Cr3Pd4 (I4/mmm)

This crystal was derived from Cr3Rh4 (I4/mmm) by replacing Rh by Pd.

Structure relaxed by r2SCAN in the program VASP. Relaxed separately: PBEsol (VASP), the machine-learned potential PET-OMat-S and r2SCAN-L (VASP).

Computing times, on virtual CPUs of a shared Intel Xeon server
Method | k-points | One run
r2SCAN (VASP) | 13×13×13 | 4.9 min on 2 CPUs
PBEsol (VASP) | 13×13×13 | 93 s on 4 CPUs
r2SCAN-L (VASP) | 13×13×13 | 2.7 min on 2 CPUs
PET-OMat-S | n/a | under 1 s on 1 CPU
One run is the wall time to compute the 7-atom cell from scratch, at fixed geometry with those k-points, plus any analysis of its bands, orbitals and charges, which differs between methods.

A machine-learned potential finds that this structure, once disturbed, distorts and gains at least 36 meV per atom. The properties listed below are for a state with no moment on Cr. r2SCAN-L is an orbital-free form of r2SCAN, which takes the density's Laplacian in place of the kinetic energy density. The density of states is a broadened average over interpolated bands, and can be 20% or more from the value at the Fermi level itself.

data_Cr3Pd4
_symmetry_space_group_name_H-M 'I4/mmm'
_symmetry_Int_Tables_number 139
_cell_length_a 2.639
_cell_length_b 2.639
_cell_length_c 26.904
_cell_angle_alpha 90
_cell_angle_beta 90
_cell_angle_gamma 90
loop_
_atom_site_label
_atom_site_fract_x
_atom_site_fract_y
_atom_site_fract_z
Cr1 0 0 0
Cr2 0 0 0.2831
Pd1 0 0 0.1491
Pd2 0 0 0.4318

Property | Method and value
Formation energy (eV/atom) | r2SCAN gives 0.247, PBEsol gives 0.070, PET-OMat-S gives 0.058, r2SCAN-L gives 0.165
Volume per atom (Å³) | r2SCAN gives 13.38, PBEsol gives 13.11, PET-OMat-S gives 13.84, r2SCAN-L gives 13.57
Density of states at E_F (states/eV per atom) | r2SCAN gives 1.28, PBEsol gives 1.29, r2SCAN-L gives 1.40

It has no band gap in r2SCAN, and the states at the Fermi level are mainly Cr d and Pd d.

At 0 K, PET-OMat-S finds it unstable, with imaginary vibration at the zone centre (down to 104i cm⁻¹). In r2SCAN it is unstable against its elements.